Relaxed structures: BaRh2P2

In BaRh2P2, every P atom was replaced by As or Sb. Each began in the structure of BaRh2P2, and the atoms and the lattice relaxed within its symmetry.

BaRh2P2 (I4/mmm), relaxed in r2SCAN+D3(BJ)+SOC (our DFT code):
{"group": "I4/mmm", "cell": {"a": 3.921, "c": 12.661}, "sites": [["Ba", "2a", 0, 0, 0], ["P", "4e", 0, 0, 0.3508], ["Rh", "4d", 0, 0.5, 0.25]]}

BaRh2P2 (I4/mmm), relaxed in TM (VASP):
{"group": "I4/mmm", "cell": {"a": 3.919, "c": 12.591}, "sites": [["Ba", "2a", 0, 0, 0], ["P", "4e", 0, 0, 0.3529], ["Rh", "4d", 0, 0.5, 0.25]]}

BaRh2P2 (I4/mmm), relaxed in HISS (our DFT code):
{"group": "I4/mmm", "cell": {"a": 3.891, "c": 12.743}, "sites": [["Ba", "2a", 0, 0, 0], ["P", "4e", 0, 0, 0.3492], ["Rh", "4d", 0, 0.5, 0.25]]}

BaRh2As2 (I4/mmm), relaxed in r2SCAN+D3(BJ)+SOC (our DFT code):
{"group": "I4/mmm", "cell": {"a": 4.034, "c": 12.897}, "sites": [["As", "4e", 0, 0, 0.3564], ["Ba", "2a", 0, 0, 0], ["Rh", "4d", 0, 0.5, 0.25]]}

BaRh2As2 (I4/mmm), relaxed in TM (VASP):
{"group": "I4/mmm", "cell": {"a": 4.029, "c": 12.831}, "sites": [["As", "4e", 0, 0, 0.3583], ["Ba", "2a", 0, 0, 0], ["Rh", "4d", 0, 0.5, 0.25]]}

BaRh2As2 (I4/mmm), relaxed in HSE06 (our DFT code):
{"group": "I4/mmm", "cell": {"a": 4.02, "c": 12.99}, "sites": [["As", "4e", 0, 0, 0.3553], ["Ba", "2a", 0, 0, 0], ["Rh", "4d", 0, 0.5, 0.25]]}

BaRh2As2 (I4/mmm), relaxed in HISS (our DFT code):
{"group": "I4/mmm", "cell": {"a": 4.007, "c": 12.981}, "sites": [["As", "4e", 0, 0, 0.3544], ["Ba", "2a", 0, 0, 0], ["Rh", "4d", 0, 0.5, 0.25]]}

BaRh2Sb2 (I4/mmm), relaxed in r2SCAN+D3(BJ)+SOC (our DFT code):
{"group": "I4/mmm", "cell": {"a": 4.277, "c": 13.373}, "sites": [["Ba", "2a", 0, 0, 0], ["Rh", "4d", 0, 0.5, 0.25], ["Sb", "4e", 0, 0, 0.3591]]}

BaRh2Sb2 (I4/mmm), relaxed in TM (VASP):
{"group": "I4/mmm", "cell": {"a": 4.249, "c": 13.309}, "sites": [["Ba", "2a", 0, 0, 0], ["Rh", "4d", 0, 0.5, 0.25], ["Sb", "4e", 0, 0, 0.3615]]}

BaRh2Sb2 (I4/mmm), relaxed in HSE06 (our DFT code):
{"group": "I4/mmm", "cell": {"a": 4.229, "c": 13.695}, "sites": [["Ba", "2a", 0, 0, 0], ["Rh", "4d", 0, 0.5, 0.25], ["Sb", "4e", 0, 0, 0.3581]]}

BaRh2Sb2 (I4/mmm), relaxed in HISS (our DFT code):
{"group": "I4/mmm", "cell": {"a": 4.213, "c": 13.716}, "sites": [["Ba", "2a", 0, 0, 0], ["Rh", "4d", 0, 0.5, 0.25], ["Sb", "4e", 0, 0, 0.3572]]}

BaRh2As2 (I4/mmm), held on the lattice of BaRh2P2, relaxed in r2SCAN (our DFT code):
{"group": "I4/mmm", "cell": {"a": 3.937, "c": 12.789}, "sites": [["As", "4e", 0, 0, 0.3593], ["Ba", "2a", 0, 0, 0], ["Rh", "4d", 0, 0.5, 0.25]]}

BaRh2As2 (I4/mmm), held on the lattice of BaRh2P2, relaxed in PBEsol (our DFT code):
{"group": "I4/mmm", "cell": {"a": 3.905, "c": 12.565}, "sites": [["As", "4e", 0, 0, 0.3619], ["Ba", "2a", 0, 0, 0], ["Rh", "4d", 0, 0.5, 0.25]]}

BaRh2As2 (I4/mmm), held on the lattice of BaRh2P2, relaxed in r2SCAN+D3(BJ)+SOC (our DFT code):
{"group": "I4/mmm", "cell": {"a": 3.921, "c": 12.66}, "sites": [["As", "4e", 0, 0, 0.3604], ["Ba", "2a", 0, 0, 0], ["Rh", "4d", 0, 0.5, 0.25]]}

BaRh2As2 (I4/mmm), held on the lattice of BaRh2P2, relaxed in TM (VASP):
{"group": "I4/mmm", "cell": {"a": 3.918, "c": 12.593}, "sites": [["As", "4e", 0, 0, 0.3623], ["Ba", "2a", 0, 0, 0], ["Rh", "4d", 0, 0.5, 0.25]]}

BaRh2As2 (I4/mmm), held on the lattice of BaRh2P2, relaxed in HSE06 (our DFT code):
{"group": "I4/mmm", "cell": {"a": 3.905, "c": 12.743}, "sites": [["As", "4e", 0, 0, 0.3592], ["Ba", "2a", 0, 0, 0], ["Rh", "4d", 0, 0.5, 0.25]]}

BaRh2As2 (I4/mmm), held on the lattice of BaRh2P2, relaxed in HISS (our DFT code):
{"group": "I4/mmm", "cell": {"a": 3.891, "c": 12.744}, "sites": [["As", "4e", 0, 0, 0.3583], ["Ba", "2a", 0, 0, 0], ["Rh", "4d", 0, 0.5, 0.25]]}
